Crystal record: Cu5Ag3 (I4/mmm)

Cu5Ag3 was modelled from Ag (Fm-3m) by replacing 62.5% of the Ag by Cu in an ordered pattern.

Structure relaxed by r2SCAN in our DFT code. Relaxed separately: PBEsol (our DFT code), the machine-learned potential PET-MAD-S 1.6 and LDA (VASP).

Computing times, on virtual CPUs of a shared Intel Xeon (Granite Rapids) server
Method | k-points | One run
r2SCAN (our DFT code) | 7×7×7 | 76 s on 1 CPU
r2SCAN (VASP) | 7×7×7 | not given
PBEsol (our DFT code) | 7×7×7 | 54 s on 1 CPU
LDA (VASP) | 7×7×7 | not given
r2SCAN+D3(BJ)-ATM (our DFT code) | 7×7×7 | 1.7 min on 1 CPU
PET-MAD-S 1.6 | n/a | under 1 s on 1 CPU
One run is the wall time to compute the 8-atom cell from scratch, at fixed geometry with those k-points, plus any analysis of its bands, orbitals and charges, which differs between methods.

The density of states is a broadened average over interpolated bands, and can be 20% or more from the value at the Fermi level itself.

data_Cu5Ag3
_symmetry_space_group_name_H-M 'I4/mmm'
_symmetry_Int_Tables_number 139
_cell_length_a 5.435
_cell_length_b 5.435
_cell_length_c 7.428
_cell_angle_alpha 90
_cell_angle_beta 90
_cell_angle_gamma 90
loop_
_atom_site_label
_atom_site_fract_x
_atom_site_fract_y
_atom_site_fract_z
Cu1 0 0 0
Cu2 0.25 0.25 0.25
Ag1 0 0.5 0
Ag2 0 0 0.5

At 0 K, PBEsol finds no imaginary vibration at the zone centre. In r2SCAN it is unstable against its elements.

Formation energy (eV/atom): r2SCAN gives 0.129, PBEsol gives 0.109, PET-MAD-S 1.6 gives 0.122, LDA gives 0.105
Volume per atom (Å³): r2SCAN gives 13.71, PBEsol gives 13.43, PET-MAD-S 1.6 gives 13.74, LDA gives 12.99
Bulk modulus (GPa): r2SCAN gives 134, PBEsol gives 144, PET-MAD-S 1.6 gives 116
Density of states within 0.4 eV of E_F (states/eV per atom): r2SCAN gives 0.29, PBEsol gives 0.31, LDA gives 0.30
Shear modulus (GPa): r2SCAN gives 44, PBEsol gives 47, PET-MAD-S 1.6 gives 46
Debye temperature from elasticity (K): r2SCAN gives 299, PBEsol gives 308, PET-MAD-S 1.6 gives 303

It has no band gap in r2SCAN.